Trigonal PbAl2GeO6 from first principles

The starting structure is that of InGaO3 (P6_3/mmc), with Ga replaced by Al and In replaced by equal parts of Pb and Ge in one ordered arrangement.

Method
Structure relaxed by PBE+D3(BJ) in the program VASP.

Computing times, on virtual CPUs of a shared server
Method | k-points | One run
PBE+D3(BJ) (VASP) | 11×11×2 | 1.7 min on 1 CPU
LAK (VASP) | 11×11×2 | 2.5 min on 4 CPUs
HSE06 (VASP) | 6×6×1 | 4.4 min on 4 CPUs
One run is the wall time to compute the 10-atom cell from scratch, at fixed geometry with those k-points, plus any analysis of its bands, orbitals and charges, which differs between methods.

A machine-learned potential finds that this structure, once disturbed, distorts and gains at least 93 meV per atom. The density of states is a broadened average over interpolated bands, and can be 20% or more from the value at the Fermi level itself.

Structure
Trigonal, P-3m1 (No. 164), with a = 3.100 Å, c = 14.211 Å
O 2d (1/3, 2/3, 0.4357), 2d (1/3, 2/3, 0.1174), 2c (0, 0, 0.2723)
Al 2d (1/3, 2/3, 0.2384)
Ge 1b (0, 0, 1/2)
Pb 1a (0, 0, 0)

Properties
Property | PBE+D3(BJ)
Formation energy (eV/atom) | −1.942
Volume per atom (Å³) | 11.83
Density of states at E_F (states/eV per atom) | 0.12

It has no band gap in PBE+D3(BJ), and the states at the Fermi level are mainly O p and Pb s.